Relaxed structures: RuPtO4

In RuPtO4, a fraction x of the Ru atoms was replaced by Ir. Every composition used one cell of 12 atoms with 2 of these sites, and the atoms and the lattice relaxed.

RuPtO4 (Cmmm), relaxed in r2SCAN-L (VASP):
{"group": "Cmmm", "cell": {"a": 6.416, "b": 6.422, "c": 3.168}, "sites": [["O", "4h", 0.1966, 0, 0.5], ["O", "4i", 0, 0.3121, 0], ["Pt", "2a", 0, 0, 0], ["Ru", "2c", 0, 0.5, 0.5]]}

RuPtO4 (Cmmm), relaxed in HSEsol (our DFT code):
{"group": "Cmmm", "cell": {"a": 6.236, "b": 6.366, "c": 3.096}, "sites": [["O", "4h", 0.1969, 0, 0.5], ["O", "4i", 0, 0.3083, 0], ["Pt", "2a", 0, 0, 0], ["Ru", "2c", 0, 0.5, 0.5]]}

IrRuPt2O8 (Immm), spin-polarized, relaxed in PBEsol (our DFT code) (doubtful):
{"group": "Immm", "cell": {"a": 6.309, "b": 6.35, "c": 6.367}, "sites": [["Ir", "2d", 0, 0.5, 0], ["O", "4i", 0, 0, 0.1964], ["O", "4j", 0, 0.5, 0.3062], ["O", "8n", 0.2494, 0.1885, 0.5], ["Pt", "4e", 0.2485, 0, 0], ["Ru", "2c", 0, 0, 0.5]]}

IrRuPt2O8 (Immm), spin-polarized, relaxed in r2SCAN-L (VASP) (doubtful):
{"group": "Immm", "cell": {"a": 6.379, "b": 6.417, "c": 6.44}, "sites": [["Ir", "2d", 0, 0.5, 0], ["O", "4i", 0, 0, 0.1949], ["O", "4j", 0, 0.5, 0.3066], ["O", "8n", 0.2484, 0.1883, 0.5], ["Pt", "4e", 0.2491, 0, 0], ["Ru", "2c", 0, 0, 0.5]]}

IrRuPt2O8 (Immm), spin-polarized, relaxed in HSE06 (our DFT code) (doubtful):
{"group": "Immm", "cell": {"a": 6.255, "b": 6.359, "c": 6.39}, "sites": [["Ir", "2d", 0, 0.5, 0], ["O", "4g", 0, 0.1953, 0], ["O", "4h", 0, 0.3069, 0.5], ["O", "8m", 0.2479, 0, 0.3098], ["Pt", "4e", 0.2496, 0.5, 0.5], ["Ru", "2c", 0, 0, 0.5]]}

IrRuPt2O8 (Immm), spin-polarized, relaxed in HSEsol (our DFT code) (doubtful):
{"group": "Immm", "cell": {"a": 6.222, "b": 6.308, "c": 6.337}, "sites": [["Ir", "2d", 0, 0.5, 0], ["O", "4g", 0, 0.195, 0], ["O", "4h", 0, 0.3071, 0.5], ["O", "8m", 0.2479, 0, 0.3099], ["Pt", "4e", 0.2497, 0.5, 0.5], ["Ru", "2c", 0, 0, 0.5]]}

IrPtO4 (Cmmm), relaxed in r2SCAN (our DFT code):
{"group": "Cmmm", "cell": {"a": 6.379, "b": 6.404, "c": 3.164}, "sites": [["Ir", "2c", 0, 0.5, 0.5], ["O", "4g", 0.1893, 0.5, 0], ["O", "4j", 0, 0.1932, 0.5], ["Pt", "2a", 0, 0, 0]]}

IrPtO4 (Cmmm), relaxed in PBEsol (our DFT code):
{"group": "Cmmm", "cell": {"a": 6.342, "b": 6.375, "c": 3.174}, "sites": [["Ir", "2c", 0, 0.5, 0.5], ["O", "4g", 0.1886, 0.5, 0], ["O", "4j", 0, 0.1938, 0.5], ["Pt", "2a", 0, 0, 0]]}

IrPtO4 (Cmmm), relaxed in r2SCAN-L (VASP):
{"group": "Cmmm", "cell": {"a": 6.41, "b": 6.444, "c": 3.213}, "sites": [["Ir", "2c", 0, 0.5, 0.5], ["O", "4g", 0.1887, 0.5, 0], ["O", "4j", 0, 0.193, 0.5], ["Pt", "2a", 0, 0, 0]]}

IrPtO4 (Cmmm), relaxed in HSE06 (our DFT code):
{"group": "Cmmm", "cell": {"a": 6.36, "b": 6.393, "c": 3.128}, "sites": [["Ir", "2c", 0, 0.5, 0.5], ["O", "4g", 0.1901, 0.5, 0], ["O", "4j", 0, 0.1927, 0.5], ["Pt", "2a", 0, 0, 0]]}

IrPtO4 (Cmmm), relaxed in HSEsol (our DFT code):
{"group": "Cmmm", "cell": {"a": 6.306, "b": 6.342, "c": 3.113}, "sites": [["Ir", "2c", 0, 0.5, 0.5], ["O", "4g", 0.1901, 0.5, 0], ["O", "4j", 0, 0.1924, 0.5], ["Pt", "2a", 0, 0, 0]]}
